Relaxed structures: Ge2SiN4

One point defect at a time was put into Ge2SiN4: Si vacancy; Ge-on-Si antisite; Si-on-Ge antisite. The perfect cell has 28 atoms. Its lattice was held, and the atoms relaxed.

A neutral Si vacancy in Ge2SiN4 (I-42d), 28-atom cell, spin-polarized, relaxed in PBE (GPAW):
{"group": "P-4", "cell": {"a": 6.81, "c": 6.684}, "sites": [["Ge", "4h", 0.1326, 0.2509, 0.1253], ["Ge", "4h", 0.2448, 0.6313, 0.3704], ["N", "4h", 0.0144, 0.7725, 0.3558], ["N", "4h", 0.0173, 0.7175, 0.8897], ["N", "4h", 0.2085, 0.4675, 0.5938], ["N", "4h", 0.2947, 0.47, 0.1492], ["Si", "1c", 0.5, 0.5, 0], ["Si", "2g", 0, 0.5, 0.7451]]}

A neutral Ge-on-Si antisite in Ge2SiN4 (I-42d), 28-atom cell, relaxed in r2SCAN (VASP):
{"group": "P-4", "cell": {"a": 6.726, "c": 6.613}, "sites": [["Ge", "1b", 0, 0, 0.5], ["Ge", "4h", 0.1348, 0.2515, 0.1203], ["Ge", "4h", 0.2512, 0.6293, 0.3731], ["N", "4h", 0.0241, 0.7768, 0.3432], ["N", "4h", 0.0242, 0.7118, 0.8958], ["N", "4h", 0.213, 0.4747, 0.6004], ["N", "4h", 0.2898, 0.4748, 0.1475], ["Si", "1c", 0.5, 0.5, 0], ["Si", "2g", 0, 0.5, 0.7471]]}

A neutral Ge-on-Si antisite in Ge2SiN4 (I-42d), 28-atom cell, relaxed in PBE (GPAW):
{"group": "P-4", "cell": {"a": 6.81, "c": 6.684}, "sites": [["Ge", "1b", 0, 0, 0.5], ["Ge", "4h", 0.1355, 0.2516, 0.12], ["Ge", "4h", 0.2513, 0.6298, 0.3731], ["N", "4h", 0.0227, 0.7756, 0.3443], ["N", "4h", 0.0232, 0.7122, 0.8946], ["N", "4h", 0.2134, 0.4757, 0.6015], ["N", "4h", 0.2895, 0.4758, 0.1464], ["Si", "1c", 0.5, 0.5, 0], ["Si", "2g", 0, 0.5, 0.7469]]}

A neutral Si-on-Ge antisite in Ge2SiN4 (I-42d), 28-atom cell, relaxed in r2SCAN (VASP):
28
Lattice="0 0 -6.6129 0 6.7263 0 6.7263 0 0" pbc="T T T"
Si 3.37 3.347 -6.582
N 4.779 6.535 -5.958
N 1.942 0.188 -5.943
Ge 0.866 1.696 -5.776
Ge 5.82 5.015 -5.778
N 1.937 3.197 -5.607
N 4.782 3.48 -5.541
Si 3.377 0.027 -4.953
N 6.476 1.461 -4.297
N 0.169 5.334 -4.306
Si 5.045 2.468 -4.133
Ge 1.682 4.285 -4.133
N 3.613 1.461 -3.969
N 3.194 5.334 -3.96
Si 6.712 0.027 -3.313
N 1.426 3.197 -2.659
N 5.308 3.48 -2.725
Ge 2.497 1.696 -2.49
Ge 4.269 5.015 -2.488
N 1.421 0.188 -2.323
N 5.311 6.535 -2.308
Si 6.719 3.347 -1.684
N 3.543 1.946 -0.985
N 3.206 4.764 -0.982
Ge 5.045 0.878 -0.827
Ge 1.682 5.83 -0.827
N 6.547 1.946 -0.668
N 0.157 4.764 -0.671

A neutral Si-on-Ge antisite in Ge2SiN4 (I-42d), 28-atom cell, relaxed in PBE (GPAW):
28
Lattice="0 0 -6.6836 0 6.8098 0 6.8098 0 0" pbc="T T T"
Si 3.412 3.388 -6.651
N 1.967 0.188 -6.003
N 4.837 6.617 -6.02
Ge 0.879 1.718 -5.836
Ge 5.889 5.075 -5.84
N 1.962 3.24 -5.669
N 4.839 3.519 -5.599
Si 3.42 0.028 -5.006
N 6.555 1.479 -4.341
N 0.168 5.402 -4.349
Si 5.107 2.496 -4.177
Ge 1.702 4.342 -4.177
N 3.659 1.479 -4.014
N 3.237 5.402 -4.005
Si 6.795 0.028 -3.348
N 5.376 3.519 -2.755
N 1.443 3.24 -2.685
Ge 2.526 1.718 -2.518
Ge 4.325 5.075 -2.514
N 1.438 0.188 -2.352
N 5.378 6.617 -2.335
Si 6.802 3.388 -1.703
N 3.584 1.971 -0.993
N 3.249 4.821 -0.989
Ge 5.107 0.892 -0.835
Ge 1.702 5.899 -0.835
N 6.63 1.971 -0.678
N 0.156 4.821 -0.682
